Crystal record: MnCoSn2O6 (R3)

This crystal was derived from CoSnO3 (R32; itself made from Fe2O3 by substitution) by replacing 50% of the Co by Mn in an ordered pattern.

Method
VASP relaxed the cell in PBEsol, with PBE PAW potentials (O, Mn_pv, Co, Sn_d), a 520 eV cutoff, Gaussian smearing of 0.1 eV. That geometry also served for rSCAN (VASP). A copy was also relaxed with the machine-learned potential SevenNet-l3i5.

Computing times, on virtual CPUs of a shared server
Method | k-points | One run
PBEsol (VASP) | 8×8×8 | 3.8 min on 6 CPUs
rSCAN (VASP) | 8×8×8 | 8.6 min on 16 CPUs
SevenNet-l3i5 | n/a | under 1 s on 1 CPU
One run is the wall time to compute the 10-atom cell from scratch, at fixed geometry with those k-points, plus any analysis of its bands, orbitals and charges, which differs between methods.

PBEsol often misses the gap of magnetic compounds like this one. The formation energy's elemental references include antiferromagnetic fcc Mn. Bulk MnCoSn2O6 was computed with parallel spins. At its relaxed geometry under PBEsol, one antiparallel start ends about 70 meV per magnetic atom lower, so the moment, gap and stability given are not the ground state's.

Structure
Trigonal, R3 (No. 146, hexagonal axes), with a = 5.310 Å, c = 14.184 Å
O 9b (0.0090, 0.2999, 0.0001), 9b (0.0291, 0.6646, 0.1648)
Mn 3a (0, 0, 0.6127)
Co 3a (0, 0, 0.3942)
Sn 3a (0, 0, 0.8953), 3a (0, 0, 0.1032)

Properties
Property | Method and value
Formation energy (eV/atom) | PBEsol gives −1.392
Spin moment per atom (μB) | PBEsol gives 0.77, rSCAN gives 0.80
Volume per atom (Å³) | PBEsol gives 11.55, SevenNet-l3i5 gives 12.14
Bulk modulus (GPa) | SevenNet-l3i5 gives 142

It has no band gap in PBEsol, and the states at the Fermi level are mainly Co d and Mn d.

Stability
At 0 K, SevenNet-l3i5 finds no imaginary vibration in a supercell of 80 atoms. Its PBEsol energy of mixing from CoSnO3 and MnSnO3 in the R32 structure is +7 meV/atom.